Relaxed structures: ScInN2

Biaxial strain was applied to ScInN2 in the (0001) plane. Positive strain is tensile. The atoms and the rest of the lattice relaxed, so that the only stress is the imposed one.

ScInN2 (P3m1), -1% biaxial strain in the (0001) plane, relaxed in PBEsol (Quantum ESPRESSO):
{"group": "P3m1", "cell": {"a": 3.498, "c": 5.528}, "sites": [["In", "1c", "2/3", "1/3", 0.0007], ["N", "1a", 0, 0, 0.8714], ["N", "1c", "2/3", "1/3", 0.3942], ["Sc", "1a", 0, 0, 0.4937]]}

ScInN2 (P3m1), -1% biaxial strain in the (0001) plane, relaxed in PBE (VASP):
{"group": "P3m1", "cell": {"a": 3.53, "c": 5.619}, "sites": [["In", "1c", "2/3", "1/3", 0.0016], ["N", "1a", 0, 0, 0.8704], ["N", "1c", "2/3", "1/3", 0.3932], ["Sc", "1a", 0, 0, 0.4948]]}

ScInN2 (P3m1), -1% biaxial strain in the (0001) plane, relaxed in LDA (SIESTA):
{"group": "P3m1", "cell": {"a": 3.484, "c": 5.481}, "sites": [["In", "1c", "2/3", "1/3", 0.0002], ["N", "1a", 0, 0, 0.8713], ["N", "1c", "2/3", "1/3", 0.3956], ["Sc", "1a", 0, 0, 0.4929]]}

ScInN2 (P3m1), -2% biaxial strain in the (0001) plane, relaxed in PBEsol (Quantum ESPRESSO):
{"group": "P3m1", "cell": {"a": 3.463, "c": 5.593}, "sites": [["In", "1c", "2/3", "1/3", 0.0033], ["N", "1a", 0, 0, 0.8691], ["N", "1c", "2/3", "1/3", 0.3914], ["Sc", "1a", 0, 0, 0.4962]]}

ScInN2 (P3m1), -2% biaxial strain in the (0001) plane, relaxed in PBE (VASP):
{"group": "P3m1", "cell": {"a": 3.494, "c": 5.678}, "sites": [["In", "1c", "2/3", "1/3", 0.0038], ["N", "1a", 0, 0, 0.8685], ["N", "1c", "2/3", "1/3", 0.3907], ["Sc", "1a", 0, 0, 0.497]]}

ScInN2 (P3m1), -2% biaxial strain in the (0001) plane, relaxed in LDA (SIESTA):
{"group": "P3m1", "cell": {"a": 3.449, "c": 5.548}, "sites": [["In", "1c", "2/3", "1/3", 0.0029], ["N", "1a", 0, 0, 0.8689], ["N", "1c", "2/3", "1/3", 0.3927], ["Sc", "1a", 0, 0, 0.4955]]}

ScInN2 (P3m1), -3% biaxial strain in the (0001) plane, relaxed in PBEsol (Quantum ESPRESSO):
{"group": "P3m1", "cell": {"a": 3.427, "c": 5.653}, "sites": [["In", "1c", "2/3", "1/3", 0.0056], ["N", "1a", 0, 0, 0.8671], ["N", "1c", "2/3", "1/3", 0.3889], ["Sc", "1a", 0, 0, 0.4984]]}

ScInN2 (P3m1), -3% biaxial strain in the (0001) plane, relaxed in PBE (VASP):
{"group": "P3m1", "cell": {"a": 3.458, "c": 5.733}, "sites": [["In", "1c", "2/3", "1/3", 0.0059], ["N", "1a", 0, 0, 0.8666], ["N", "1c", "2/3", "1/3", 0.3884], ["Sc", "1a", 0, 0, 0.4991]]}

ScInN2 (P3m1), -3% biaxial strain in the (0001) plane, relaxed in LDA (SIESTA):
{"group": "P3m1", "cell": {"a": 3.414, "c": 5.61}, "sites": [["In", "1c", "2/3", "1/3", 0.0054], ["N", "1a", 0, 0, 0.8668], ["N", "1c", "2/3", "1/3", 0.3899], ["Sc", "1a", 0, 0, 0.498]]}

ScInN2 (P3m1), -3% biaxial strain in the (0001) plane, other dimensions held, relaxed in PBEsol (Quantum ESPRESSO):
{"group": "P3m1", "cell": {"a": 3.427, "c": 5.459}, "sites": [["In", "1c", "2/3", "1/3", 0.0018], ["N", "1a", 0, 0, 0.8706], ["N", "1c", "2/3", "1/3", 0.3933], ["Sc", "1a", 0, 0, 0.4942]]}

ScInN2 (P3m1), -3% biaxial strain in the (0001) plane, other dimensions held, relaxed in PBE (VASP):
{"group": "P3m1", "cell": {"a": 3.458, "c": 5.557}, "sites": [["In", "1c", "2/3", "1/3", 0.0028], ["N", "1a", 0, 0, 0.8697], ["N", "1c", "2/3", "1/3", 0.3919], ["Sc", "1a", 0, 0, 0.4956]]}

ScInN2 (P3m1), -3% biaxial strain in the (0001) plane, other dimensions held, relaxed in LDA (SIESTA):
{"group": "P3m1", "cell": {"a": 3.414, "c": 5.41}, "sites": [["In", "1c", "2/3", "1/3", 0.0012], ["N", "1a", 0, 0, 0.8707], ["N", "1c", "2/3", "1/3", 0.3948], ["Sc", "1a", 0, 0, 0.4933]]}
